Relaxed structures: SrCaGe

In SrCaGe, one Sr atom in 9 was replaced by Zr, Ba or Ta. All runs used one cell of 27 atoms, in which the atoms and the lattice relaxed.

SrCaGe (P31m), relaxed in r2SCAN:
{"group": "P31m", "cell": {"a": 8.093, "c": 4.859}, "sites": [["Ca", "3c", 0, 0.7427, 0.5], ["Ge", "1a", 0, 0, 0], ["Ge", "2b", "1/3", "2/3", 0.5001], ["Sr", "3c", 0, 0.4182, 0]]}

SrCaGe (P31m), relaxed in PBEsol:
{"group": "P31m", "cell": {"a": 8.019, "c": 4.803}, "sites": [["Ca", "3c", 0, 0.7439, 0.5], ["Ge", "1a", 0, 0, 0], ["Ge", "2b", "1/3", "2/3", 0.5001], ["Sr", "3c", 0, 0.4189, 0]]}

SrCaGe (P31m), relaxed in r2SCAN+D3(BJ)-ATM:
{"group": "P31m", "cell": {"a": 8.048, "c": 4.832}, "sites": [["Ca", "3c", 0, 0.257, 0.5], ["Ge", "1a", 0, 0, 0], ["Ge", "2b", "1/3", "2/3", 0.4999], ["Sr", "3c", 0, 0.5813, 0]]}

SrCaGe (started in P31m), relaxed in HISS:
{"group": "P-62m", "cell": {"a": 8.123, "c": 4.864}, "sites": [["Ca", "3f", 0, 0.743, 0], ["Ge", "1b", 0, 0, 0.5], ["Ge", "2c", "1/3", "2/3", 0], ["Sr", "3g", 0, 0.4184, 0.5]]}

SrCaGe (started in P31m), relaxed in HSE06:
{"group": "P-62m", "cell": {"a": 8.133, "c": 4.872}, "sites": [["Ca", "3g", 0, 0.2567, 0.5], ["Ge", "1a", 0, 0, 0], ["Ge", "2d", "1/3", "2/3", 0.5], ["Sr", "3f", 0, 0.5816, 0]]}

Zr substituting for Sr in SrCaGe (P31m), 1 in 9, spin-polarized, relaxed in r2SCAN:
27
Lattice="8.1288 0 4.7538 -4.0806 6.9 4.7802 -4.0806 -6.9 4.7802" pbc="T T T"
Sr 3.385 0 4.707
Sr -1.732 -2.876 4.79
Ge -0.047 0 4.78
Sr -1.732 2.876 4.79
Ge -0.077 -4.728 6.964
Ge -0.077 4.728 6.964
Ge 4.03 -2.329 7.092
Ca 1.001 -1.77 7.113
Ca 6.018 0 7.118
Ca 1.001 1.77 7.113
Ge 4.03 2.329 7.092
Ca -3.06 -5.159 7.166
Ca -3.06 5.159 7.166
Ge -4.101 -2.29 7.251
Ge -4.101 2.29 7.251
Ca -2.226 0 7.418
Sr 2.344 -4.001 9.517
Sr -1.743 -2.828 9.547
Ge 0.16 0 9.527
Sr 3.436 0 9.548
Sr -1.743 2.828 9.547
Sr 2.344 4.001 9.517
Ge -8.067 0 9.568
Zr -4.772 0 9.838
Ca -2.062 0 11.777
Ca 1.109 -1.717 11.977
Ca 1.109 1.717 11.977

Zr substituting for Sr in SrCaGe (P31m), 1 in 9, spin-polarized, relaxed in PBEsol:
27
Lattice="8.0331 0 4.7125 -4.0315 6.8362 4.7368 -4.0315 -6.8362 4.7368" pbc="T T T"
Ca 0.99 -1.731 2.396
Ca 0.99 1.731 2.396
Sr -1.739 -2.866 4.748
Ge -0.09 0 4.746
Sr 3.332 0 4.657
Sr -1.739 2.866 4.748
Ge -0.072 -4.727 6.878
Ge -0.072 4.727 6.878
Ge 3.972 -2.312 7.019
Ca 0.968 -1.757 7.039
Ca 5.956 0 7.018
Ca 0.968 1.757 7.039
Ge 3.972 2.312 7.019
Ge -4.038 -2.271 7.19
Ge -4.038 2.271 7.19
Ca -2.204 0 7.338
Sr 2.318 -3.963 9.425
Ge 0.142 0 9.442
Sr 3.407 0 9.439
Sr 2.318 3.963 9.425
Sr -1.72 -2.796 9.462
Ge -7.829 0 9.484
Sr -1.72 2.796 9.462
Zr -4.767 0 9.821
Ca -1.98 0 11.728
Ca 1.12 -1.705 11.855
Ca 1.12 1.705 11.855

Zr substituting for Sr in SrCaGe (P31m), 1 in 9, spin-polarized, relaxed in r2SCAN+D3(BJ)-ATM:
27
Lattice="8.0954 0 4.7294 -4.0583 6.8543 4.7461 -4.0583 -6.8543 4.7461" pbc="T T T"
Sr 3.38 0 4.677
Sr -1.724 -2.859 4.761
Ge -0.042 0 4.751
Sr -1.724 2.859 4.761
Ge -0.074 -4.689 6.924
Ge -0.074 4.689 6.924
Ca -3.042 -5.121 7.116
Ge 4.02 -2.313 7.055
Ca 1.011 -1.761 7.069
Ca 5.998 0 7.08
Ca 1.011 1.761 7.069
Ge 4.02 2.313 7.055
Ca -3.042 5.121 7.116
Ge -4.082 -2.256 7.225
Ge -4.082 2.256 7.225
Ca -2.178 0 7.353
Sr 2.334 -3.973 9.459
Sr -1.723 -2.814 9.48
Ge -8.037 0 9.503
Ge 0.171 0 9.466
Sr 3.433 0 9.499
Sr -1.723 2.814 9.48
Sr 2.334 3.973 9.459
Zr -4.735 0 9.704
Ca -2.056 0 11.691
Ca 1.102 -1.704 11.902
Ca 1.102 1.704 11.902

Zr substituting for Sr in SrCaGe (P31m), 1 in 9, spin-polarized, relaxed in HISS:
27
Lattice="8.1734 0 4.7763 -4.0866 6.9027 4.7749 -4.0866 -6.9027 4.7749" pbc="T T T"
Sr 3.424 0 4.711
Sr -1.71 -2.877 4.794
Ge -0.015 0 4.78
Sr -1.71 2.877 4.794
Ge -0.071 -4.7 6.996
Ge -0.071 4.7 6.996
Ge 4.074 -2.327 7.142
Ca 1.047 -1.77 7.128
Ca 1.047 1.77 7.128
Ge 4.074 2.327 7.142
Ca -3.051 -5.145 7.15
Ca 6.065 0 7.156
Ca -3.051 5.145 7.15
Ge -4.128 -2.226 7.339
Ge -4.128 2.226 7.339
Ca -2.138 0 7.381
Sr 2.361 -4.014 9.53
Sr -1.72 -2.848 9.547
Ge 0.183 0 9.538
Sr -1.72 2.848 9.547
Sr 2.361 4.014 9.53
Ge -8.115 0 9.567
Zr -4.733 0 9.6
Sr 3.466 0 9.591
Ca -2.111 0 11.727
Ca 1.098 -1.72 11.989
Ca 1.098 1.72 11.989

Zr substituting for Sr in SrCaGe (P31m), 1 in 9, spin-polarized, relaxed in HSE06:
27
Lattice="8.1725 0 4.7696 -4.0973 6.9262 4.7871 -4.0973 -6.9262 4.7871" pbc="T T T"
Sr 3.411 0 4.717
Sr -1.736 -2.886 4.801
Ge -0.042 0 4.791
Sr -1.736 2.886 4.801
Ge -0.078 -4.749 6.971
Ge -0.078 4.749 6.971
Ge 4.059 -2.337 7.115
Ca 1.015 -1.777 7.129
Ca 6.062 0 7.14
Ca 1.015 1.777 7.129
Ge 4.059 2.337 7.115
Ca -3.071 -5.172 7.178
Ca -3.071 5.172 7.178
Ge -4.125 -2.273 7.3
Ge -4.125 2.273 7.3
Ca -2.202 0 7.423
Sr 2.362 -4.017 9.54
Ge 0.169 0 9.547
Sr 2.362 4.017 9.54
Sr -1.743 -2.846 9.565
Ge -8.099 0 9.588
Sr 3.459 0 9.58
Sr -1.743 2.846 9.565
Zr -4.779 0 9.791
Ca -2.079 0 11.782
Ca 1.109 -1.722 12.002
Ca 1.109 1.722 12.002

Ba substituting for Sr in SrCaGe (P31m), 1 in 9, relaxed in r2SCAN:
27
Lattice="8.0877 0 4.8856 -4.0437 7.0481 4.8853 -4.0437 -7.0481 4.8853" pbc="T T T"
Sr -1.705 -2.925 4.881
Ge -0.004 0 4.885
Sr 3.382 0 4.898
Ge 8.053 0 4.881
Sr -1.705 2.925 4.881
Ca -3.005 -5.227 7.332
Ge -4.036 -2.373 7.285
Ge 4.047 -2.343 7.33
Ca 1.04 -1.814 7.339
Ca -2.074 0 7.311
Ca 6.004 0 7.322
Ca 1.04 1.814 7.339
Ge 4.047 2.343 7.33
Ge -4.036 2.373 7.285
Ca -3.005 5.227 7.332
Ge 0.01 -4.67 7.372
Ge 0.01 4.67 7.372
Sr 2.358 -4.109 9.769
Sr -1.676 -2.961 9.776
Ba -4.675 0 9.768
Ge -0.024 0 9.776
Sr 3.375 0 9.762
Sr -1.676 2.961 9.776
Sr 2.358 4.109 9.769
Ca 1.033 -1.827 12.198
Ca -2.079 0 12.236
Ca 1.033 1.827 12.198

Ba substituting for Sr in SrCaGe (P31m), 1 in 9, relaxed in PBEsol:
27
Lattice="8.0091 0 4.8273 -4.0044 6.9827 4.827 -4.0044 -6.9827 4.827" pbc="T T T"
Sr -1.688 -2.904 4.823
Ge -0.002 0 4.827
Sr 3.357 0 4.839
Ge 7.978 0 4.822
Sr -1.688 2.904 4.823
Ca -2.979 -5.189 7.243
Ge -3.997 -2.35 7.202
Ge 4.009 -2.321 7.242
Ca -2.048 0 7.229
Ca 5.956 0 7.236
Ge 4.009 2.321 7.242
Ge -3.997 2.35 7.202
Ca -2.979 5.189 7.243
Ge 0.011 -4.628 7.279
Ca 1.025 -1.786 7.251
Ca 1.025 1.786 7.251
Ge 0.011 4.628 7.279
Sr 3.35 0 9.646
Sr 2.332 -4.065 9.653
Sr -1.667 -2.938 9.66
Ba -4.633 0 9.651
Ge -0.022 0 9.659
Sr -1.667 2.938 9.66
Sr 2.332 4.065 9.653
Ca 1.019 -1.8 12.053
Ca -2.052 0 12.083
Ca 1.019 1.8 12.053

Ba substituting for Sr in SrCaGe (P31m), 1 in 9, relaxed in r2SCAN+D3(BJ)-ATM:
27
Lattice="8.0425 0 4.857 -4.021 7.0098 4.8567 -4.021 -7.0098 4.8567" pbc="T T T"
Sr -1.695 -2.914 4.851
Ge -0.003 0 4.857
Sr 3.368 0 4.87
Ge 8.008 0 4.853
Sr -1.695 2.914 4.851
Ge -4.013 -2.361 7.243
Ge -4.013 2.361 7.243
Ca -2.989 -5.202 7.288
Ge 0.011 -4.645 7.329
Ge 4.025 -2.33 7.288
Ca 1.033 -1.801 7.296
Ca -2.061 0 7.269
Ca 5.973 0 7.28
Ca 1.033 1.801 7.296
Ge 4.025 2.33 7.288
Ge 0.011 4.645 7.329
Ca -2.989 5.202 7.288
Sr 2.343 -4.083 9.712
Sr -1.67 -2.949 9.718
Ba -4.645 0 9.71
Ge -0.024 0 9.719
Sr 3.361 0 9.704
Sr -1.67 2.949 9.718
Sr 2.343 4.083 9.712
Ca 1.026 -1.814 12.127
Ca 1.026 1.814 12.127
Ca -2.067 0 12.163

Ba substituting for Sr in SrCaGe (P31m), 1 in 9, relaxed in HISS:
27
Lattice="8.1209 0 4.8916 -4.0603 7.0726 4.8914 -4.0603 -7.0726 4.8914" pbc="T T T"
Sr -1.714 -2.94 4.887
Ge -0.004 0 4.891
Sr 3.396 0 4.902
Ge 8.095 0 4.888
Sr -1.714 2.94 4.887
Ca -3.02 -5.248 7.341
Ge -4.054 -2.381 7.297
Ge 4.062 -2.351 7.34
Ca 1.043 -1.819 7.347
Ca -2.079 0 7.317
Ca 6.03 0 7.33
Ca 1.043 1.819 7.347
Ge -4.054 2.381 7.297
Ge 4.062 2.351 7.34
Ca -3.02 5.248 7.341
Ge 0.009 -4.688 7.379
Ge 0.009 4.688 7.379
Sr 2.367 -4.121 9.781
Sr -1.683 -2.973 9.787
Ba -4.687 0 9.78
Ge -0.026 0 9.788
Sr 3.39 0 9.774
Sr -1.683 2.973 9.787
Sr 2.367 4.121 9.781
Ca 1.037 -1.831 12.213
Ca 1.037 1.831 12.213
Ca -2.083 0 12.255

Ba substituting for Sr in SrCaGe (P31m), 1 in 9, relaxed in HSE06:
27
Lattice="8.1294 0 4.8984 -4.0645 7.0809 4.8981 -4.0645 -7.0809 4.8981" pbc="T T T"
Sr -1.716 -2.943 4.894
Ge -0.004 0 4.897
Sr 3.399 0 4.909
Ge 8.103 0 4.895
Sr -1.716 2.943 4.894
Ge -4.058 -2.383 7.307
Ge 4.067 -2.353 7.349
Ca -2.079 0 7.326
Ca 6.038 0 7.341
Ge -4.058 2.383 7.307
Ge 4.067 2.353 7.349
Ca -3.024 -5.255 7.352
Ge 0.009 -4.694 7.389
Ca 1.043 -1.819 7.358
Ca 1.043 1.819 7.358
Ge 0.009 4.694 7.389
Ca -3.024 5.255 7.352
Sr 2.369 -4.126 9.795
Sr -1.685 -2.976 9.801
Ba -4.693 0 9.794
Ge -0.026 0 9.801
Sr 3.394 0 9.789
Sr -1.685 2.976 9.801
Sr 2.369 4.126 9.795
Ca 1.037 -1.831 12.23
Ca 1.037 1.831 12.23
Ca -2.083 0 12.272

Ta substituting for Sr in SrCaGe (P31m), 1 in 9, spin-polarized, relaxed in r2SCAN:
27
Lattice="7.9688 0 4.7434 -4.101 6.9255 4.9376 -4.101 -6.9255 4.9376" pbc="T T T"
Ca 0.967 -1.694 2.444
Ca 0.967 1.694 2.444
Ge -0.17 0 4.822
Sr 3.226 0 4.781
Sr -1.819 -2.916 4.863
Sr -1.819 2.916 4.863
Ge -0.119 -4.82 7.124
Ca 5.802 0 7.053
Ge -0.119 4.82 7.124
Ge -4.057 -2.493 7.188
Ge 3.811 -2.383 7.152
Ca 0.728 -1.738 7.249
Ca 0.728 1.738 7.249
Ge 3.811 2.383 7.152
Ge -4.057 2.493 7.188
Ca -2.845 0 8.034
Sr 2.221 -4.092 9.615
Sr 3.346 0 9.573
Sr 2.221 4.092 9.615
Ge -0.031 0 9.728
Sr -1.887 -2.845 9.814
Ge -7.584 0 9.8
Sr -1.887 2.845 9.814
Ta -4.996 0 10.815
Ca 1.106 -1.738 12.117
Ca 1.106 1.738 12.117
Ca -2.031 0 12.231

Ta substituting for Sr in SrCaGe (P31m), 1 in 9, spin-polarized, relaxed in PBEsol:
27
Lattice="7.8733 0 4.7017 -4.0202 6.8901 4.8409 -4.0202 -6.8901 4.8409" pbc="T T T"
Ca 0.948 -1.683 2.414
Ca 0.948 1.683 2.414
Sr 3.181 0 4.692
Sr -1.764 -2.906 4.79
Ge -0.189 0 4.782
Sr -1.764 2.906 4.79
Ge -0.097 -4.796 7.012
Ge 3.821 -2.351 7.04
Ca 5.786 0 6.981
Ge 3.821 2.351 7.04
Ge -0.097 4.796 7.012
Ge -3.972 -2.452 7.114
Ca 0.766 -1.729 7.131
Ca 0.766 1.729 7.131
Ge -3.972 2.452 7.114
Ca -2.647 0 7.836
Sr 3.353 0 9.45
Sr 2.222 -4.02 9.468
Sr 2.222 4.02 9.468
Sr -1.814 -2.842 9.634
Ge -7.567 0 9.639
Ge 0.049 0 9.57
Sr -1.814 2.842 9.634
Ta -4.874 0 10.56
Ca -1.963 0 11.931
Ca 1.114 -1.712 11.957
Ca 1.114 1.712 11.957

Ta substituting for Sr in SrCaGe (P31m), 1 in 9, spin-polarized, relaxed in r2SCAN+D3(BJ)-ATM:
27
Lattice="7.9546 0 4.7305 -4.0653 6.8762 4.8765 -4.0653 -6.8762 4.8765" pbc="T T T"
Ca 0.971 -1.679 2.435
Ca 0.971 1.679 2.435
Sr -1.794 -2.903 4.814
Ge -0.174 0 4.804
Sr 3.233 0 4.751
Sr -1.794 2.903 4.814
Ca 5.821 0 6.991
Ge -0.103 -4.788 7.058
Ge -4.025 -2.459 7.143
Ge 3.827 -2.368 7.099
Ge 3.827 2.368 7.099
Ge -4.025 2.459 7.143
Ge -0.103 4.788 7.058
Ca 0.772 -1.737 7.187
Ca 0.772 1.737 7.187
Ca -2.697 0 7.865
Sr 2.24 -4.061 9.547
Sr 3.372 0 9.498
Sr 2.24 4.061 9.547
Ge 0.023 0 9.637
Sr -1.846 -2.814 9.707
Ge -7.57 0 9.703
Sr -1.846 2.814 9.707
Ta -4.912 0 10.637
Ca 1.129 -1.719 12.02
Ca 1.129 1.719 12.02
Ca -1.989 0 12.101

Ta substituting for Sr in SrCaGe (P31m), 1 in 9, spin-polarized, relaxed in HISS:
27
Lattice="7.9608 0 4.73 -4.133 6.9672 4.9843 -4.133 -6.9672 4.9843" pbc="T T T"
Ca 0.953 -1.714 2.457
Ca 0.953 1.714 2.457
Ge -0.188 0 4.828
Sr 3.206 0 4.793
Sr -1.857 -2.935 4.89
Sr -1.857 2.935 4.89
Ca 5.772 0 7.082
Ge -0.142 -4.854 7.153
Ge -4.081 -2.518 7.212
Ge 3.781 -2.398 7.168
Ge 3.781 2.398 7.168
Ge -4.081 2.518 7.212
Ge -0.142 4.854 7.153
Ca 0.673 -1.743 7.278
Ca 0.673 1.743 7.278
Ca -2.98 0 8.166
Sr 2.189 -4.106 9.647
Sr 3.312 0 9.61
Sr 2.189 4.106 9.647
Ge -0.096 0 9.781
Sr -1.941 -2.867 9.891
Ge -7.583 0 9.873
Sr -1.941 2.867 9.891
Ta -5.085 0 10.949
Ca 1.069 -1.752 12.163
Ca 1.069 1.752 12.163
Ca -2.074 0 12.332

Ta substituting for Sr in SrCaGe (P31m), 1 in 9, spin-polarized, relaxed in HSE06:
27
Lattice="7.9858 0 4.75 -4.1201 6.9713 4.9618 -4.1201 -6.9713 4.9618" pbc="T T T"
Ca 0.963 -1.708 2.455
Ca 0.963 1.708 2.455
Ge -0.186 0 4.839
Sr 3.227 0 4.791
Sr -1.838 -2.935 4.882
Sr -1.838 2.935 4.882
Ge -0.127 -4.862 7.141
Ca 5.816 0 7.074
Ge -0.127 4.862 7.141
Ge -4.07 -2.514 7.215
Ge 3.813 -2.399 7.169
Ge 3.813 2.399 7.169
Ge -4.07 2.514 7.215
Ca 0.711 -1.745 7.273
Ca 0.711 1.745 7.273
Ca -2.885 0 8.09
Sr 2.218 -4.109 9.647
Sr 3.347 0 9.603
Sr 2.218 4.109 9.647
Ge -7.6 0 9.846
Ge -0.049 0 9.765
Sr -1.908 -2.868 9.862
Sr -1.908 2.868 9.862
Ta -5.038 0 10.876
Ca 1.099 -1.746 12.158
Ca 1.099 1.746 12.158
Ca -2.047 0 12.284
